Relaxed structures from a DFT study of C on Sb's site in Sb2Te3 (R-3m)

They can include metastable forms and reference structures, such as a clean host or a free molecule. Learned potentials proposed many of the starting structures, and made any amorphous part.

A periodic cell (CSb19Te30, charge -1), relaxed in HSE06:
50
Lattice="10.7161 -3.7122 0 -4.2864 2.4748 -10.3073 0 14.8487 0" pbc="T T T"
Te -2.138 6.166 -10.283
Te -4.273 9.908 -10.281
Te 4.303 9.937 -10.279
Sb 4.308 4.873 -8.493
Sb 0.105 12.436 -8.456
Sb -2.16 16.122 -8.467
Sb 6.352 1.274 -8.408
Sb -0.046 4.849 -8.424
Sb 2.186 8.612 -8.352
Sb 4.214 12.395 -8.384
Sb -2.116 8.676 -8.32
Sb 6.46 8.672 -8.334
C 2.117 1.271 -6.872
Te -2.225 3.717 -6.757
Te 2.123 3.354 -6.721
Te 6.439 3.718 -6.737
Te 0.018 7.362 -6.704
Te 4.296 7.379 -6.724
Te 2.127 11.145 -6.713
Te -2.092 11.199 -6.698
Te 6.414 11.213 -6.711
Te 0.32 15.083 -6.692
Te 3.914 0.25 -6.592
Te 6.428 -1.259 -3.763
Te 8.668 9.909 -3.757
Te -0.002 2.531 -3.661
Te -0.001 9.853 -3.676
Te 4.322 9.858 -3.666
Te 2.194 13.575 -3.665
Te 4.28 2.484 -3.618
Te 8.572 2.477 -3.627
Te 2.161 6.163 -3.636
Te 6.438 6.168 -3.647
Sb 8.604 -2.465 -2.171
Sb 0.016 12.395 -2.053
Sb 6.411 1.238 -2.024
Sb 4.265 5.004 -1.989
Sb 8.497 4.985 -1.972
Sb 2.106 8.643 -2.016
Sb 4.273 12.331 -2.027
Sb 2.233 1.183 -1.859
Sb -0.138 4.889 -1.89
Sb 6.421 8.78 -1.881
Te 4.3 -0.028 -0.069
Te 8.507 -0.029 -0.059
Te 2.153 11.132 -0.062
Te 6.461 11.172 -0.056
Te 6.433 3.673 -0.029
Te 4.34 7.477 -0.028
Te -0.007 14.833 -0.028

A periodic cell (CSb19Te30, charge +1), relaxed in DD-RSH-CAM:
50
Lattice="10.7161 -3.7122 0 -4.2864 2.4748 -10.3073 0 14.8487 0" pbc="T T T"
Te 6.4 -1.228 -10.296
Te 0.015 9.923 -10.284
Te 4.282 9.901 -10.261
Te -2.156 6.188 -10.213
Te 6.433 6.195 -10.229
Sb 4.36 4.906 -8.465
Sb 0.123 12.33 -8.466
Sb 6.367 1.356 -8.393
Sb -0.102 4.861 -8.383
Sb 4.203 12.29 -8.41
Sb -2.224 16.182 -8.436
Sb 2.167 8.561 -8.274
Sb 6.481 8.681 -8.266
Sb -2.104 8.714 -8.21
C 2.081 1.21 -6.951
Te 2.109 3.285 -6.765
Te -2.256 3.742 -6.678
Te 2.12 11.098 -6.67
Te 0.298 15.04 -6.682
Te 3.878 0.198 -6.649
Te 6.426 3.742 -6.64
Te 0.008 7.361 -6.602
Te 4.291 7.363 -6.64
Te -2.093 11.228 -6.584
Te 6.392 11.221 -6.65
Te 6.402 -1.219 -3.781
Te 8.594 2.454 -3.668
Te 6.483 6.187 -3.694
Te 0.004 9.882 -3.679
Te 4.336 9.905 -3.68
Te 8.645 9.903 -3.733
Te 2.178 13.586 -3.66
Te 0.044 2.536 -3.649
Te 4.272 2.475 -3.633
Te 2.156 6.175 -3.614
Sb 8.615 -2.429 -2.164
Sb 4.337 5.004 -2.069
Sb 4.303 12.369 -2.055
Sb 6.415 1.262 -1.991
Sb 8.529 4.945 -2.008
Sb 2.171 8.69 -2.008
Sb 0.033 12.362 -1.995
Sb -0.118 4.907 -1.877
Sb 6.479 8.793 -1.892
Sb 2.217 1.174 -1.83
Te 4.288 -0.004 -0.024
Te 8.522 -0.022 -0.036
Te 6.426 3.667 -0.001
Te 2.112 11.128 -0.001
Te 6.466 11.143 -0.036

A periodic cell (CSb19Te30, net moment 1 μB), relaxed in DD-RSH-CAM:
50
Lattice="10.7161 -3.7122 0 -4.2864 2.4748 -10.3073 0 14.8487 0" pbc="T T T"
Te -2.149 6.185 -10.253
Te 6.438 6.198 -10.262
Te 4.29 9.921 -10.277
Sb 4.331 4.887 -8.475
Sb 0.12 12.392 -8.46
Sb -2.186 16.157 -8.455
Sb 6.354 1.32 -8.401
Sb -0.071 4.854 -8.406
Sb 4.205 12.353 -8.399
Sb 2.174 8.591 -8.313
Sb -2.104 8.701 -8.269
Sb 6.47 8.68 -8.3
C 2.106 1.24 -6.953
Te 2.112 3.324 -6.739
Te -2.24 3.732 -6.709
Te 6.43 3.737 -6.679
Te 4.293 7.373 -6.678
Te 2.124 11.128 -6.682
Te 6.402 11.227 -6.675
Te 0.308 15.063 -6.696
Te 3.907 0.219 -6.624
Te 0.013 7.364 -6.646
Te -2.089 11.226 -6.632
Te 6.406 -1.233 -3.791
Te 8.647 9.902 -3.758
Te 0.031 2.535 -3.66
Te 8.587 2.467 -3.666
Te 6.465 6.186 -3.683
Te 0.007 9.872 -3.695
Te 4.333 9.884 -3.692
Te 2.184 13.588 -3.676
Te 4.276 2.481 -3.639
Te 2.152 6.165 -3.64
Sb 8.606 -2.443 -2.172
Sb 4.286 12.353 -2.05
Sb 6.412 1.254 -2.018
Sb 4.305 5.004 -2.04
Sb 8.522 4.964 -2.001
Sb 2.148 8.667 -2.022
Sb 0.025 12.378 -2.027
Sb 2.217 1.182 -1.852
Sb -0.12 4.907 -1.894
Sb 6.456 8.785 -1.9
Te 4.297 -0.016 -0.052
Te 8.513 -0.026 -0.056
Te 6.468 11.167 -0.055
Te 6.429 3.678 -0.02
Te 4.317 7.464 -0.004
Te 2.134 11.131 -0.035
Te 10.697 11.139 -0.013

A periodic cell (CSb19Te30, charge -1), relaxed in DD-RSH-CAM:
50
Lattice="10.7161 -3.7122 0 -4.2864 2.4748 -10.3073 0 14.8487 0" pbc="T T T"
Te -2.142 6.175 -10.287
Te -4.274 9.911 -10.288
Te 4.302 9.929 -10.279
Sb 4.306 4.874 -8.48
Sb -2.156 16.118 -8.461
Sb 6.351 1.266 -8.397
Sb -0.042 4.85 -8.42
Sb 0.1 12.438 -8.442
Sb 4.214 12.402 -8.378
Sb 2.182 8.613 -8.343
Sb -2.113 8.676 -8.314
Sb 6.462 8.676 -8.325
C 2.114 1.276 -6.855
Te 2.118 3.367 -6.702
Te -2.225 3.715 -6.731
Te 6.433 3.722 -6.715
Te 0.016 7.358 -6.679
Te 4.299 7.37 -6.706
Te 2.125 11.148 -6.688
Te -2.086 11.206 -6.669
Te 6.41 11.224 -6.688
Te 0.309 15.088 -6.669
Te 3.916 0.247 -6.573
Te 6.411 -1.257 -3.794
Te 8.663 9.905 -3.791
Te 0.021 2.527 -3.665
Te 2.143 6.144 -3.651
Te 6.443 6.191 -3.662
Te 0.005 9.848 -3.701
Te 4.333 9.849 -3.693
Te 2.196 13.579 -3.684
Te 4.277 2.482 -3.628
Te 8.577 2.479 -3.646
Sb 8.602 -2.463 -2.173
Sb 0.015 12.393 -2.066
Sb 6.415 1.231 -2.028
Sb 4.269 4.999 -1.991
Sb 8.506 4.982 -1.981
Sb 2.117 8.642 -2.03
Sb 4.277 12.327 -2.031
Sb 2.217 1.182 -1.87
Sb -0.128 4.899 -1.901
Sb 6.431 8.772 -1.907
Te 4.304 -0.038 -0.074
Te 8.505 -0.036 -0.061
Te 2.148 11.124 -0.065
Te 6.463 11.179 -0.064
Te 6.432 3.679 -0.03
Te 4.337 7.475 -0.024
Te 10.698 11.124 -0.032
